Relaxed structures: LiPdGa2

In LiPdGa2, every Pd atom was replaced by Ru, Rh or Ir. Each began in the structure of LiPdGa2, and the atoms and the lattice relaxed within its symmetry.

LiPdGa2 (Fm-3m), relaxed in AM05 (VASP):
{"group": "Fm-3m", "cell": {"a": 6.075}, "sites": [["Ga", "8c", 0.25, 0.25, 0.25], ["Li", "4a", 0, 0, 0], ["Pd", "4b", 0, 0, 0.5]]}

LiPdGa2 (Fm-3m), relaxed in SG4 (VASP):
{"group": "Fm-3m", "cell": {"a": 6.079}, "sites": [["Ga", "8c", 0.25, 0.25, 0.25], ["Li", "4a", 0, 0, 0], ["Pd", "4b", 0, 0, 0.5]]}

LiRuGa2 (Fm-3m), relaxed in r2SCAN (our DFT code):
{"group": "Fm-3m", "cell": {"a": 6.001}, "sites": [["Ga", "8c", 0.25, 0.25, 0.25], ["Li", "4a", 0, 0, 0], ["Ru", "4b", 0, 0, 0.5]]}

LiRuGa2 (Fm-3m), relaxed in AM05 (VASP):
{"group": "Fm-3m", "cell": {"a": 5.974}, "sites": [["Ga", "8c", 0.25, 0.25, 0.25], ["Li", "4a", 0, 0, 0], ["Ru", "4b", 0, 0, 0.5]]}

LiRuGa2 (Fm-3m), relaxed in SG4 (VASP):
{"group": "Fm-3m", "cell": {"a": 5.982}, "sites": [["Ga", "8c", 0.25, 0.25, 0.25], ["Li", "4a", 0, 0, 0], ["Ru", "4b", 0, 0, 0.5]]}

LiRuGa2 (Fm-3m), relaxed in MS2 (GPAW):
{"group": "Fm-3m", "cell": {"a": 5.993}, "sites": [["Ga", "8c", 0.25, 0.25, 0.25], ["Li", "4a", 0, 0, 0], ["Ru", "4b", 0, 0, 0.5]]}

LiRhGa2 (Fm-3m), relaxed in AM05 (VASP):
{"group": "Fm-3m", "cell": {"a": 5.981}, "sites": [["Ga", "8c", 0.25, 0.25, 0.25], ["Li", "4a", 0, 0, 0], ["Rh", "4b", 0, 0, 0.5]]}

LiRhGa2 (Fm-3m), relaxed in SG4 (VASP):
{"group": "Fm-3m", "cell": {"a": 5.988}, "sites": [["Ga", "8c", 0.25, 0.25, 0.25], ["Li", "4a", 0, 0, 0], ["Rh", "4b", 0, 0, 0.5]]}

LiRhGa2 (Fm-3m), relaxed in MS2 (GPAW):
{"group": "Fm-3m", "cell": {"a": 6.003}, "sites": [["Ga", "8c", 0.25, 0.25, 0.25], ["Li", "4a", 0, 0, 0], ["Rh", "4b", 0, 0, 0.5]]}

LiIrGa2 (Fm-3m), relaxed in AM05 (VASP):
{"group": "Fm-3m", "cell": {"a": 6.006}, "sites": [["Ga", "8c", 0.25, 0.25, 0.25], ["Ir", "4b", 0, 0, 0.5], ["Li", "4a", 0, 0, 0]]}

LiIrGa2 (Fm-3m), relaxed in SG4 (VASP):
{"group": "Fm-3m", "cell": {"a": 6.013}, "sites": [["Ga", "8c", 0.25, 0.25, 0.25], ["Ir", "4b", 0, 0, 0.5], ["Li", "4a", 0, 0, 0]]}

LiIrGa2 (Fm-3m), relaxed in MS2 (GPAW):
{"group": "Fm-3m", "cell": {"a": 6.018}, "sites": [["Ga", "8c", 0.25, 0.25, 0.25], ["Ir", "4b", 0, 0, 0.5], ["Li", "4a", 0, 0, 0]]}
